Relaxed structures: SbGaS2Te

In SbGaS2Te, every Ga atom was replaced by Sc or In. Each began in the structure of SbGaS2Te, and the atoms and the lattice relaxed within its symmetry.

SbInS2Te (Imm2), held on the lattice of SbGaS2Te, relaxed in PBE:
{"group": "Imm2", "cell": {"a": 7.356, "b": 8.904, "c": 9.866}, "sites": [["In", "4c", 0.2251, 0.5, 0.5943], ["S", "4c", 0.2253, 0.5, 0.339], ["S", "4d", 0, 0.2768, 0.6099], ["Sb", "4d", 0, 0.2077, 0.8575], ["Te", "2a", 0, 0, 0.281], ["Te", "2b", 0, 0.5, 0.9845]]}
